Crystal record: LaSiBi2 (P4/mmm)

LaSiBi2 was built from LaGeBi2 (P4/mmm) by replacing Ge by Si.

How was it computed?
Structure relaxed by r2SCAN in the program VASP. Relaxed separately: the hybrid HSE06 (VASP) and PBEsol (GPAW).

Computing times, on virtual CPUs of a shared AMD EPYC server
Method | k-points | One run
r2SCAN (VASP) | 8×8×8 | not given
PBEsol (GPAW) | 8×8×8 | 3.2 min on 2 CPUs
r2SCAN+rVV10 (VASP) | 8×8×8 | not given
MS-PBEl (VASP) | 8×8×8 | not given
HSE06 (VASP) | 6×6×6 | not given
RPA@r2SCAN (VASP) | n/a | not given
One run is the wall time to compute the 4-atom cell from scratch, at fixed geometry with those k-points, plus any analysis of its bands, orbitals and charges, which differs between methods. HSE06 (VASP) takes its exact exchange from every second k-point along each axis. The RPA's time for a cell covers about twenty starts of its program, on the primitive cell and several k-meshes, which count as one run.

A machine-learned potential finds that this structure, once disturbed, distorts and gains at least 18 meV per atom. HSE06 tends to make a metal's bands too wide and its moments too large, so a GGA is often nearer to measurement. The density of states is a broadened average over interpolated bands, and can be 20% or more from the value at the Fermi level itself.

Where are the atoms?
The crystal is tetragonal (P4/mmm). Its primitive cell in extended XYZ format, in Å:
4
Lattice="4.712 0 0 0 4.712 0 0 0 5.0261" pbc="T T T"
Si 2.356 2.356 0
La 0 0 0
Bi 0 2.356 2.513
Bi 2.356 0 2.513

What does the calculation predict?
Property | r2SCAN | HSE06 | PBEsol
Formation energy (eV/atom) | −0.315 | −0.348 | −0.377
Volume per atom (Å³) | 27.90 | 27.36 | 26.65
Bulk modulus (GPa) | 59 | n/a | 64
Density of states at E_F (states/eV per atom) | 0.63 | 0.47 | 0.65
Shear modulus (GPa) | 21 | n/a | n/a
Debye temperature from elasticity (K) | 171 | n/a | n/a

It has no band gap in r2SCAN, and the states at the Fermi level are mainly Bi p and Si p. It has none in HSE06 either. With 10×10×10 k-points in place of 8×8×8, r2SCAN gives a density of states at E_F of 0.56 states/eV per atom.

What is known of its stability?
At 0 K, PBEsol finds no imaginary vibration at the zone centre, though the machine-learned potential PET-OMat-S finds it unstable, with imaginary vibration in a supercell of 32 atoms (down to 40i cm⁻¹). The RPA's numerical error is about 5 meV per atom in a crystal with a clear gap and 15 in one without, or at times three times that, so it doesn't resolve smaller differences. In RPA@r2SCAN (VASP), at the r2SCAN geometry, this crystal's formation energy from the elements is −0.284 eV/atom.